Relaxed structures: MgNi4Ga3

Hydrostatic pressure was applied to MgNi4Ga3. The atoms and the lattice relaxed at each pressure.

MgNi4Ga3 (R-3m), at 2 GPa, relaxed in r2SCAN (VASP):
{"group": "R-3m", "cell": {"a": 4.089, "c": 20.024}, "sites": [["Ga", "3b", 0, 0, 0.5], ["Ga", "6c", 0, 0, 0.254], ["Mg", "3a", 0, 0, 0], ["Ni", "6c", 0, 0, 0.1291], ["Ni", "6c", 0, 0, 0.3811]]}

MgNi4Ga3 (R-3m), at 2 GPa, relaxed in PBEsol (VASP):
{"group": "R-3m", "cell": {"a": 4.084, "c": 19.996}, "sites": [["Ga", "3b", 0, 0, 0.5], ["Ga", "6c", 0, 0, 0.2541], ["Mg", "3a", 0, 0, 0], ["Ni", "6c", 0, 0, 0.1293], ["Ni", "6c", 0, 0, 0.3811]]}

MgNi4Ga3 (R-3m), at 4 GPa, relaxed in r2SCAN (VASP):
{"group": "R-3m", "cell": {"a": 4.074, "c": 19.937}, "sites": [["Ga", "3b", 0, 0, 0.5], ["Ga", "6c", 0, 0, 0.2539], ["Mg", "3a", 0, 0, 0], ["Ni", "6c", 0, 0, 0.129], ["Ni", "6c", 0, 0, 0.3807]]}

MgNi4Ga3 (R-3m), at 4 GPa, relaxed in PBEsol (VASP):
{"group": "R-3m", "cell": {"a": 4.068, "c": 19.909}, "sites": [["Ga", "3b", 0, 0, 0.5], ["Ga", "6c", 0, 0, 0.254], ["Mg", "3a", 0, 0, 0], ["Ni", "6c", 0, 0, 0.1292], ["Ni", "6c", 0, 0, 0.3808]]}

MgNi4Ga3 (R-3m), at 8 GPa, relaxed in r2SCAN (VASP):
{"group": "R-3m", "cell": {"a": 4.044, "c": 19.779}, "sites": [["Ga", "3b", 0, 0, 0.5], ["Ga", "6c", 0, 0, 0.2537], ["Mg", "3a", 0, 0, 0], ["Ni", "6c", 0, 0, 0.1288], ["Ni", "6c", 0, 0, 0.3801]]}
